Relaxed structures: CsSnBi

Films of CsSnBi with (10-10) faces were cut to different thicknesses. Each has the bulk's composition, and bare surfaces. Indices refer to the conventional cell of the ordered crystal (P63mc). The in-plane lattice was held at the bulk's, and all atoms relaxed.

CsSnBi (P63mc), relaxed in PBEsol (VASP):
{"group": "P6_3mc", "cell": {"a": 4.576, "c": 13.969}, "sites": [["Bi", "2b", "1/3", "2/3", 0.3042], ["Cs", "2b", "1/3", "2/3", 0.9998], ["Sn", "2a", 0, 0, 0.202]]}

The (10-10) surface of CsSnBi (P63mc), 4.0 Å film, relaxed in r2SCAN (VASP):
6
Lattice="4.622 0 0 0 14.3035 0 0 0 15.6383" pbc="T T F"
Bi 0 3.108 5.519
Sn 2.311 4.189 6.926
Cs 0 14.071 7.466
Cs 0 6.919 8.173
Sn 2.311 11.341 8.713
Bi 0 10.26 10.12

The (10-10) surface of CsSnBi (P63mc), 4.0 Å film, relaxed in PBEsol (VASP):
6
Lattice="4.5767 0 0 0 13.9687 0 0 0 15.6383" pbc="T T F"
Bi 0 3.008 5.519
Sn 2.288 4.138 6.886
Cs 0 13.722 7.456
Cs 0 6.738 8.182
Sn 2.288 11.122 8.752
Bi 0 9.992 10.119

The (10-10) surface of CsSnBi (P63mc), 7.9 Å film, relaxed in r2SCAN (VASP):
12
Lattice="4.622 0 0 0 14.3035 0 0 0 19.5958" pbc="T T F"
Cs 0 7.249 6.038
Bi 0 3.302 6.288
Sn 2.311 10.249 7.348
Sn 2.311 4.394 7.753
Cs 0 0.164 8.67
Bi 0 10.226 9.132
Bi 2.311 3.075 10.463
Cs 2.311 7.316 10.926
Sn 0 11.545 11.843
Sn 0 3.097 12.248
Bi 2.311 10.454 13.308
Cs 2.311 0.097 13.558

The (10-10) surface of CsSnBi (P63mc), 7.9 Å film, relaxed in PBEsol (VASP):
12
Lattice="4.5767 0 0 0 13.9687 0 0 0 19.5958" pbc="T T F"
Cs 0 7.059 6.053
Bi 0 3.198 6.362
Sn 2.288 9.893 7.347
Sn 2.288 4.359 7.781
Cs 0 0.197 8.756
Bi 0 10.046 9.119
Bi 2.288 3.061 10.477
Cs 2.288 7.181 10.84
Sn 0 11.343 11.815
Sn 0 2.908 12.249
Bi 2.288 10.182 13.234
Cs 2.288 0.075 13.543

The (10-10) surface of CsSnBi (P63mc), 11.9 Å film, relaxed in r2SCAN (VASP):
18
Lattice="4.622 0 0 0 14.3035 0 0 0 23.5534" pbc="T T F"
Bi 0 3.493 6.1
Cs 0 7.459 6.16
Sn 2.311 10.706 7.528
Sn 2.311 4.21 7.738
Cs 0 0.016 8.186
Bi 0 10.074 9.235
Bi 2.311 2.636 10.283
Cs 2.311 7.11 10.524
Sn 0 4.096 11.56
Sn 0 11.248 11.993
Cs 2.311 14.262 13.03
Bi 2.311 9.788 13.27
Bi 0 2.923 14.318
Cs 0 7.168 15.367
Sn 2.311 11.362 15.816
Sn 2.311 3.554 16.026
Cs 0 0.307 17.393
Bi 0 10.644 17.453

The (10-10) surface of CsSnBi (P63mc), 11.9 Å film, relaxed in PBEsol (VASP):
18
Lattice="4.5767 0 0 0 13.9687 0 0 0 23.5534" pbc="T T F"
Bi 0 3.448 6.126
Cs 0 7.337 6.251
Sn 2.288 10.504 7.603
Sn 2.288 4.116 7.783
Cs 0 0.022 8.192
Bi 0 9.808 9.296
Bi 2.288 2.498 10.27
Cs 2.288 6.926 10.548
Sn 0 3.977 11.512
Sn 0 10.962 12.042
Cs 2.288 13.91 13.005
Bi 2.288 9.482 13.284
Bi 0 2.823 14.258
Cs 0 7.006 15.361
Sn 2.288 11.1 15.771
Sn 2.288 3.519 15.95
Cs 0 0.352 17.303
Bi 0 10.433 17.428

The (10-10) surface of CsSnBi (P63mc), 15.8 Å film, relaxed in r2SCAN (VASP):
24
Lattice="4.622 0 0 0 14.3035 0 0 0 27.5109" pbc="T T F"
Bi 0 3.49 6.141
Cs 0 7.506 6.073
Sn 2.311 10.721 7.461
Sn 2.311 4.173 7.765
Cs 0 14.286 8.293
Bi 0 10.05 9.161
Bi 2.311 2.752 10.392
Cs 2.311 7.112 10.383
Sn 0 4.17 11.735
Sn 0 11.357 11.854
Cs 2.311 14.259 12.995
Bi 2.311 9.899 13.127
Bi 0 2.747 14.383
Cs 0 7.107 14.516
Sn 2.311 4.205 15.657
Sn 2.311 11.321 15.776
Bi 0 9.904 17.119
Cs 0 14.264 17.128
Bi 2.311 2.898 18.35
Cs 2.311 7.134 19.218
Sn 0 11.325 19.745
Sn 0 3.569 20.049
Cs 2.311 0.354 21.438
Bi 2.311 10.642 21.37

The (10-10) surface of CsSnBi (P63mc), 15.8 Å film, relaxed in PBEsol (VASP):
24
Lattice="4.5767 0 0 0 13.9687 0 0 0 27.5109" pbc="T T F"
Bi 0 3.384 6.201
Cs 0 7.301 6.181
Sn 2.288 10.501 7.505
Sn 2.288 4.119 7.819
Cs 0 0.03 8.372
Bi 0 9.806 9.2
Bi 2.288 2.674 10.415
Cs 2.288 6.951 10.424
Sn 0 4.086 11.755
Sn 0 11.084 11.886
Cs 2.288 13.914 12.988
Bi 2.288 9.622 13.144
Bi 0 2.637 14.366
Cs 0 6.929 14.523
Sn 2.288 4.099 15.625
Sn 2.288 11.07 15.755
Bi 0 9.659 17.096
Cs 0 13.935 17.087
Bi 2.288 2.821 18.311
Cs 2.288 7.015 19.139
Sn 0 11.104 19.692
Sn 0 3.516 20.006
Cs 2.288 0.317 21.329
Bi 2.288 10.368 21.31
